Relaxed structures: Sn2Ge3C

In Sn2Ge3C, every Sn atom was replaced by Si or Pb. Each began in the structure of Sn2Ge3C, and the atoms and the lattice relaxed within its symmetry.

Sn2Ge3C (Cm), relaxed in GAM (VASP):
{"group": "Cm", "cell": {"a": 13.426, "b": 4.06, "c": 5.801, "beta": 114.97}, "sites": [["C", "2a", 0.3248, 0.5, 0.5908], ["Ge", "2a", 0.006, 0.5, 0.2701], ["Ge", "2a", 0.1702, 0, 0.8954], ["Ge", "2a", 0.19, 0.5, 0.6586], ["Sn", "2a", 0.3293, 0, 0.3824], ["Sn", "2a", 0.4798, 0.5, 0.9527]]}

Sn2Ge3C (Cm), relaxed in r2SCAN+SOC (our DFT code):
{"group": "Cm", "cell": {"a": 13.087, "b": 3.952, "c": 5.639, "beta": 114.93}, "sites": [["C", "2a", 0.3247, 0.5, 0.5876], ["Ge", "2a", 0.006, 0.5, 0.2716], ["Ge", "2a", 0.1705, 0, 0.896], ["Ge", "2a", 0.1884, 0.5, 0.6589], ["Sn", "2a", 0.3293, 0, 0.3811], ["Sn", "2a", 0.481, 0.5, 0.9547]]}

Sn2Ge3C (Cm), relaxed in HSE12s (our DFT code):
{"group": "Cm", "cell": {"a": 13.062, "b": 3.938, "c": 5.623, "beta": 114.95}, "sites": [["C", "2a", 0.3249, 0.5, 0.5874], ["Ge", "2a", 0.0058, 0.5, 0.2713], ["Ge", "2a", 0.1704, 0, 0.8967], ["Ge", "2a", 0.1889, 0.5, 0.6589], ["Sn", "2a", 0.3295, 0, 0.3823], ["Sn", "2a", 0.4804, 0.5, 0.9534]]}

Sn2Ge3C (Cm), relaxed in LDA (SIESTA):
{"group": "Cm", "cell": {"a": 13.023, "b": 3.932, "c": 5.621, "beta": 114.92}, "sites": [["C", "2a", 0.3251, 0.5, 0.5865], ["Ge", "2a", 0.0057, 0.5, 0.2716], ["Ge", "2a", 0.1706, 0, 0.8975], ["Ge", "2a", 0.1886, 0.5, 0.6591], ["Sn", "2a", 0.3292, 0, 0.3814], ["Sn", "2a", 0.4808, 0.5, 0.9538]]}

Si2Ge3C (Cm), relaxed in GAM (VASP):
{"group": "Cm", "cell": {"a": 12.363, "b": 3.676, "c": 5.295, "beta": 115.17}, "sites": [["C", "2a", 0.3386, 0.5, 0.0904], ["Ge", "2a", 0.1697, 0, 0.4027], ["Ge", "2a", 0.189, 0.5, 0.7211], ["Ge", "2a", 0.4921, 0, 0.7474], ["Si", "2a", 0.3357, 0, 0.277], ["Si", "2a", 0.475, 0.5, 0.0114]]}

Si2Ge3C (Cm), relaxed in r2SCAN+SOC (our DFT code):
{"group": "Cm", "cell": {"a": 12.192, "b": 3.631, "c": 5.211, "beta": 114.97}, "sites": [["C", "2a", 0.3376, 0.5, 0.0908], ["Ge", "2a", 0.1697, 0, 0.4062], ["Ge", "2a", 0.1883, 0.5, 0.72], ["Ge", "2a", 0.4931, 0, 0.7449], ["Si", "2a", 0.3352, 0, 0.277], ["Si", "2a", 0.4761, 0.5, 0.0111]]}

Si2Ge3C (Cm), relaxed in HSE06 (our DFT code):
{"group": "Cm", "cell": {"a": 12.192, "b": 3.626, "c": 5.211, "beta": 114.96}, "sites": [["C", "2a", 0.3375, 0.5, 0.0907], ["Ge", "2a", 0.1696, 0, 0.4062], ["Ge", "2a", 0.1888, 0.5, 0.7209], ["Ge", "2a", 0.4931, 0, 0.7449], ["Si", "2a", 0.3352, 0, 0.2763], ["Si", "2a", 0.4757, 0.5, 0.011]]}

Si2Ge3C (Cm), relaxed in HSE12s (our DFT code):
{"group": "Cm", "cell": {"a": 12.176, "b": 3.62, "c": 5.204, "beta": 114.96}, "sites": [["C", "2a", 0.3375, 0.5, 0.0905], ["Ge", "2a", 0.1696, 0, 0.4061], ["Ge", "2a", 0.189, 0.5, 0.7214], ["Ge", "2a", 0.4931, 0, 0.7448], ["Si", "2a", 0.3352, 0, 0.2761], ["Si", "2a", 0.4756, 0.5, 0.0112]]}

Si2Ge3C (Cm), relaxed in LDA (SIESTA):
{"group": "Cm", "cell": {"a": 12.155, "b": 3.6, "c": 5.205, "beta": 115.05}, "sites": [["C", "2a", 0.3377, 0.5, 0.0933], ["Ge", "2a", 0.1701, 0, 0.404], ["Ge", "2a", 0.1887, 0.5, 0.7228], ["Ge", "2a", 0.4923, 0, 0.7433], ["Si", "2a", 0.3355, 0, 0.274], ["Si", "2a", 0.4757, 0.5, 0.0126]]}

Pb2Ge3C (Cm), relaxed in GAM (VASP):
{"group": "Cm", "cell": {"a": 13.955, "b": 4.154, "c": 6.121, "beta": 115.3}, "sites": [["C", "2a", 0.3195, 0.5, 0.5942], ["Ge", "2a", 0.0113, 0.5, 0.2896], ["Ge", "2a", 0.17, 0, 0.8794], ["Ge", "2a", 0.1922, 0.5, 0.6583], ["Pb", "2a", 0.3258, 0, 0.3772], ["Pb", "2a", 0.4813, 0.5, 0.9514]]}

Pb2Ge3C (Cm), relaxed in r2SCAN+SOC (our DFT code):
{"group": "Cm", "cell": {"a": 13.399, "b": 4.049, "c": 5.828, "beta": 114.99}, "sites": [["C", "2a", 0.3209, 0.5, 0.5907], ["Ge", "2a", 0.01, 0.5, 0.2827], ["Ge", "2a", 0.1702, 0, 0.8839], ["Ge", "2a", 0.1892, 0.5, 0.6593], ["Pb", "2a", 0.3269, 0, 0.3755], ["Pb", "2a", 0.4827, 0.5, 0.958]]}

Pb2Ge3C (Cm), relaxed in HSE06 (our DFT code):
{"group": "Cm", "cell": {"a": 13.371, "b": 4.049, "c": 5.806, "beta": 114.91}, "sites": [["C", "2a", 0.3216, 0.5, 0.5903], ["Ge", "2a", 0.0099, 0.5, 0.2819], ["Ge", "2a", 0.1698, 0, 0.8843], ["Ge", "2a", 0.1897, 0.5, 0.6596], ["Pb", "2a", 0.3271, 0, 0.3765], ["Pb", "2a", 0.4818, 0.5, 0.9575]]}

Pb2Ge3C (Cm), relaxed in HSE12s (our DFT code):
{"group": "Cm", "cell": {"a": 13.345, "b": 4.042, "c": 5.795, "beta": 114.9}, "sites": [["C", "2a", 0.3216, 0.5, 0.5903], ["Ge", "2a", 0.0098, 0.5, 0.2815], ["Ge", "2a", 0.17, 0, 0.8846], ["Ge", "2a", 0.1897, 0.5, 0.6594], ["Pb", "2a", 0.3271, 0, 0.3768], ["Pb", "2a", 0.4818, 0.5, 0.9572]]}

Pb2Ge3C (Cm), relaxed in LDA (SIESTA):
{"group": "Cm", "cell": {"a": 13.373, "b": 4.021, "c": 5.825, "beta": 115.03}, "sites": [["C", "2a", 0.3212, 0.5, 0.5892], ["Ge", "2a", 0.0101, 0.5, 0.285], ["Ge", "2a", 0.17, 0, 0.8846], ["Ge", "2a", 0.1898, 0.5, 0.6599], ["Pb", "2a", 0.3267, 0, 0.3749], ["Pb", "2a", 0.4823, 0.5, 0.9564]]}

Pb2Ge3C (Cm), held on the lattice of Sn2Ge3C, relaxed in GAM (VASP):
{"group": "Cm", "cell": {"a": 13.426, "b": 4.06, "c": 5.801, "beta": 114.97}, "sites": [["C", "2a", 0.3207, 0.5, 0.5898], ["Ge", "2a", 0.0109, 0.5, 0.2865], ["Ge", "2a", 0.1691, 0, 0.8815], ["Ge", "2a", 0.1913, 0.5, 0.6605], ["Pb", "2a", 0.3265, 0, 0.3754], ["Pb", "2a", 0.4815, 0.5, 0.9563]]}

Pb2Ge3C (Cm), held on the lattice of Sn2Ge3C, relaxed in r2SCAN+SOC (our DFT code):
{"group": "Cm", "cell": {"a": 13.088, "b": 3.951, "c": 5.64, "beta": 114.94}, "sites": [["C", "2a", 0.3214, 0.5, 0.588], ["Ge", "2a", 0.0099, 0.5, 0.2841], ["Ge", "2a", 0.1697, 0, 0.8844], ["Ge", "2a", 0.1892, 0.5, 0.6606], ["Pb", "2a", 0.3269, 0, 0.3739], ["Pb", "2a", 0.4829, 0.5, 0.9589]]}

Pb2Ge3C (Cm), held on the lattice of Sn2Ge3C, relaxed in HSE06 (our DFT code):
{"group": "Cm", "cell": {"a": 13.08, "b": 3.945, "c": 5.63, "beta": 114.94}, "sites": [["C", "2a", 0.322, 0.5, 0.5876], ["Ge", "2a", 0.0098, 0.5, 0.2838], ["Ge", "2a", 0.1693, 0, 0.8848], ["Ge", "2a", 0.1898, 0.5, 0.6608], ["Pb", "2a", 0.3269, 0, 0.3747], ["Pb", "2a", 0.4822, 0.5, 0.9583]]}

Pb2Ge3C (Cm), held on the lattice of Sn2Ge3C, relaxed in HSE12s (our DFT code):
{"group": "Cm", "cell": {"a": 13.061, "b": 3.939, "c": 5.621, "beta": 114.94}, "sites": [["C", "2a", 0.322, 0.5, 0.5878], ["Ge", "2a", 0.0097, 0.5, 0.2834], ["Ge", "2a", 0.1694, 0, 0.8851], ["Ge", "2a", 0.1898, 0.5, 0.6606], ["Pb", "2a", 0.327, 0, 0.375], ["Pb", "2a", 0.4821, 0.5, 0.958]]}

Pb2Ge3C (Cm), held on the lattice of Sn2Ge3C, relaxed in LDA (SIESTA):
{"group": "Cm", "cell": {"a": 13.021, "b": 3.933, "c": 5.62, "beta": 114.92}, "sites": [["C", "2a", 0.3217, 0.5, 0.5861], ["Ge", "2a", 0.0102, 0.5, 0.2858], ["Ge", "2a", 0.1694, 0, 0.8847], ["Ge", "2a", 0.1899, 0.5, 0.6616], ["Pb", "2a", 0.3265, 0, 0.3738], ["Pb", "2a", 0.4823, 0.5, 0.9578]]}
